AgZn4Al2 (C2/m)

This crystal was modelled from MgZn4Al2 (C2/m) by replacing Mg by Ag.

We optimised the atoms and lattice with plane-wave PBEsol, keeping the symmetry. For comparison we relaxed it with the machine-learned potential PET-OMAD-S.

Computing times, on virtual CPUs of a shared AMD EPYC server
Method | k-points | One run
PBEsol | 8×8×9 | 59 s on 1 CPU
r2SCAN | 8×8×9 | 60 s on 1 CPU
HSE06 | 7×7×7 | 64 s on 4 CPUs
PET-OMAD-S | n/a | under 1 s on 1 CPU
One run is the wall time to compute the 7-atom cell from scratch, at fixed geometry with those k-points, plus any analysis of its bands, orbitals and charges, which differs between methods.

A machine-learned potential finds that this structure, once disturbed, distorts and gains at least 48 meV per atom. In a related crystal, the density of states at E_F still moved on a denser k-mesh. The density of states is a broadened average over interpolated bands, and can be 20% or more from the value at the Fermi level itself.

Monoclinic, C2/m (No. 12), with a = 8.226 Å, b = 6.594 Å, c = 5.044 Å, β = 126.7°
Ag 2a (0, 0, 0)
Al 4i (0.498, 0, 0.248)
Zn 8j (0.304, 0.304, 0.304)

At 0 K, PBEsol finds it unstable, with imaginary vibration at the zone centre (down to 39i cm⁻¹). In PBEsol it is unstable against its elements.

Property | PBEsol | PET-OMAD-S
Formation energy (eV/atom) | 0.112 | 0.109
Volume per atom (Å³) | 15.68 | 15.68
Bulk modulus (GPa) | 82 | 75
Density of states at E_F (states/eV per atom) | 0.34 | n/a
Shear modulus (GPa) | 19 | 19
Debye temperature from elasticity (K) | 232 | 230
Highest phonon at Γ (cm⁻¹) | 484 | 406

It has no band gap in PBEsol. It has none in HSE06 either.